Relaxed structures: AlN

Biaxial strain was applied to AlN in the (001) plane. Positive strain is tensile. The atoms and the rest of the lattice relaxed, so that the only stress is the imposed one.

AlN (Fm-3m), relaxed in mBEEF (VASP):
{"group": "Fm-3m", "cell": {"a": 4.02}, "sites": [["Al", "4a", 0, 0, 0], ["N", "4b", 0, 0, 0.5]]}

AlN (Fm-3m), -1.2% biaxial strain in the (001) plane, relaxed in AM05 (VASP):
{"group": "I4/mmm", "cell": {"a": 2.824, "c": 4.079}, "sites": [["Al", "2a", 0, 0, 0], ["N", "2b", 0, 0, 0.5]]}

AlN (Fm-3m), -1.2% biaxial strain in the (001) plane, relaxed in mBEEF (VASP):
{"group": "I4/mmm", "cell": {"a": 2.809, "c": 4.06}, "sites": [["Al", "2a", 0, 0, 0], ["N", "2b", 0, 0, 0.5]]}

AlN (Fm-3m), -1.2% biaxial strain in the (001) plane, relaxed in r2SCAN+D3(BJ)-ATM (our DFT code):
{"group": "I4/mmm", "cell": {"a": 2.814, "c": 4.065}, "sites": [["Al", "2a", 0, 0, 0], ["N", "2b", 0, 0, 0.5]]}

AlN (Fm-3m), -2.4% biaxial strain in the (001) plane, relaxed in r2SCAN (our DFT code):
{"group": "I4/mmm", "cell": {"a": 2.787, "c": 4.119}, "sites": [["Al", "2a", 0, 0, 0], ["N", "2b", 0, 0, 0.5]]}

AlN (Fm-3m), -2.4% biaxial strain in the (001) plane, relaxed in PBEsol (our DFT code):
{"group": "I4/mmm", "cell": {"a": 2.792, "c": 4.122}, "sites": [["Al", "2a", 0, 0, 0], ["N", "2b", 0, 0, 0.5]]}

AlN (Fm-3m), -2.4% biaxial strain in the (001) plane, relaxed in AM05 (VASP):
{"group": "I4/mmm", "cell": {"a": 2.79, "c": 4.118}, "sites": [["Al", "2a", 0, 0, 0], ["N", "2b", 0, 0, 0.5]]}

AlN (Fm-3m), -2.4% biaxial strain in the (001) plane, relaxed in mBEEF (VASP):
{"group": "I4/mmm", "cell": {"a": 2.775, "c": 4.102}, "sites": [["Al", "2a", 0, 0, 0], ["N", "2b", 0, 0, 0.5]]}

AlN (Fm-3m), -2.4% biaxial strain in the (001) plane, relaxed in r2SCAN+D3(BJ)-ATM (our DFT code):
{"group": "I4/mmm", "cell": {"a": 2.78, "c": 4.106}, "sites": [["Al", "2a", 0, 0, 0], ["N", "2b", 0, 0, 0.5]]}

AlN (Fm-3m), -2.4% biaxial strain in the (001) plane, relaxed in WC (SIESTA):
{"group": "I4/mmm", "cell": {"a": 2.803, "c": 4.133}, "sites": [["Al", "2a", 0, 0, 0], ["N", "2b", 0, 0, 0.5]]}

AlN (Fm-3m), -3.6% biaxial strain in the (001) plane, relaxed in r2SCAN (our DFT code):
{"group": "I4/mmm", "cell": {"a": 2.752, "c": 4.164}, "sites": [["Al", "2a", 0, 0, 0], ["N", "2b", 0, 0, 0.5]]}

AlN (Fm-3m), -3.6% biaxial strain in the (001) plane, relaxed in PBEsol (our DFT code):
{"group": "I4/mmm", "cell": {"a": 2.757, "c": 4.165}, "sites": [["Al", "2a", 0, 0, 0], ["N", "2b", 0, 0, 0.5]]}

AlN (Fm-3m), -3.6% biaxial strain in the (001) plane, relaxed in AM05 (VASP):
{"group": "I4/mmm", "cell": {"a": 2.755, "c": 4.16}, "sites": [["Al", "2a", 0, 0, 0], ["N", "2b", 0, 0, 0.5]]}

AlN (Fm-3m), -3.6% biaxial strain in the (001) plane, relaxed in mBEEF (VASP):
{"group": "I4/mmm", "cell": {"a": 2.74, "c": 4.148}, "sites": [["Al", "2a", 0, 0, 0], ["N", "2b", 0, 0, 0.5]]}

AlN (Fm-3m), -3.6% biaxial strain in the (001) plane, relaxed in r2SCAN+D3(BJ)-ATM (our DFT code):
{"group": "I4/mmm", "cell": {"a": 2.745, "c": 4.15}, "sites": [["Al", "2a", 0, 0, 0], ["N", "2b", 0, 0, 0.5]]}

AlN (Fm-3m), -3.6% biaxial strain in the (001) plane, relaxed in WC (SIESTA):
{"group": "I4/mmm", "cell": {"a": 2.769, "c": 4.174}, "sites": [["Al", "2a", 0, 0, 0], ["N", "2b", 0, 0, 0.5]]}

AlN (Fm-3m), -3.6% biaxial strain in the (001) plane, other dimensions held, relaxed in r2SCAN (our DFT code):
{"group": "I4/mmm", "cell": {"a": 2.752, "c": 4.038}, "sites": [["Al", "2a", 0, 0, 0], ["N", "2b", 0, 0, 0.5]]}

AlN (Fm-3m), -3.6% biaxial strain in the (001) plane, other dimensions held, relaxed in PBEsol (our DFT code):
{"group": "I4/mmm", "cell": {"a": 2.757, "c": 4.045}, "sites": [["Al", "2a", 0, 0, 0], ["N", "2b", 0, 0, 0.5]]}

AlN (Fm-3m), -3.6% biaxial strain in the (001) plane, other dimensions held, relaxed in AM05 (VASP):
{"group": "I4/mmm", "cell": {"a": 2.755, "c": 4.042}, "sites": [["Al", "2a", 0, 0, 0], ["N", "2b", 0, 0, 0.5]]}

AlN (Fm-3m), -3.6% biaxial strain in the (001) plane, other dimensions held, relaxed in mBEEF (VASP):
{"group": "I4/mmm", "cell": {"a": 2.74, "c": 4.02}, "sites": [["Al", "2a", 0, 0, 0], ["N", "2b", 0, 0, 0.5]]}

AlN (Fm-3m), -3.6% biaxial strain in the (001) plane, other dimensions held, relaxed in r2SCAN+D3(BJ)-ATM (our DFT code):
{"group": "I4/mmm", "cell": {"a": 2.745, "c": 4.028}, "sites": [["Al", "2a", 0, 0, 0], ["N", "2b", 0, 0, 0.5]]}

AlN (Fm-3m), -3.6% biaxial strain in the (001) plane, other dimensions held, relaxed in WC (SIESTA):
{"group": "I4/mmm", "cell": {"a": 2.769, "c": 4.062}, "sites": [["Al", "2a", 0, 0, 0], ["N", "2b", 0, 0, 0.5]]}
